Orthorhombic La4Cd2Zn2Sb3PO4 from first principles

La4Cd2Zn2Sb3PO4 was built from La2CdZnAs2O2 (P-4m2) by replacing As by Sb, then replacing 25% of the Sb by P in an ordered pattern.

How was it computed?
We optimised the atoms and lattice with plane-wave PBEsol in VASP, keeping the symmetry. We then ran the hybrid HSE06 (VASP) on the result.

Computing times, on virtual CPUs of a shared Intel Xeon server
Method | k-points | One run
PBEsol (VASP) | 5×5×5 | 4.9 min on 8 CPUs
r2SCAN (VASP) | 5×5×5 | 9.8 min on 16 CPUs
HSE06 (VASP) | 3×3×3 | 11 min on 16 CPUs
One run is the wall time to compute the 16-atom cell from scratch, at fixed geometry with those k-points, plus any analysis of its bands, orbitals and charges, which differs between methods.

Spin-orbit coupling is left out of the properties listed below, though the crystal holds Sb. The formation energy's elemental references include orthorhombic P.

Where are the atoms?
The crystal is orthorhombic (Fmm2). Its primitive cell in POSCAR format:
La4Cd2Zn2Sb3PO4
1.0
-4.2061 4.2144 0
-4.2061 -4.2144 0
4.2061 0 9.3566
O Zn P Sb Cd La
4 2 1 3 2 4
Direct
0.253 0.753 0.5047
0.7517 0.2517 0.5047
0.2529 0.2515 0.5044
0.7515 0.7529 0.5044
0.9852 0.4852 0.9901
0.5049 0.0049 0.9901
0.6591 0.1591 0.8183
0.1524 0.6524 0.8048
0.8443 0.8443 0.1887
0.3443 0.3443 0.1887
0.9879 0.0035 0.9914
0.5035 0.4879 0.9914
0.4409 0.9409 0.3819
0.9421 0.4421 0.3841
0.0631 0.0631 0.6262
0.5631 0.5631 0.6262

What does the calculation predict?
Property | PBEsol | HSE06
Band gap (eV) | 0.39 | 1.13
Formation energy (eV/atom) | −1.782 | n/a
Volume per atom (Å³) | 20.73 | n/a

In PBEsol the gap is direct in this ordered cell; the conduction edge is mainly Zn s and Cd s.

What is known of its stability?
At 0 K, the machine-learned potential MACE-MPA-0 finds no imaginary vibration in a supercell of 64 atoms. Its PBEsol energy of mixing from La2CdZnSb2O2 and La2CdZnP2O2 in the P-4m2 structure is +11 meV/atom.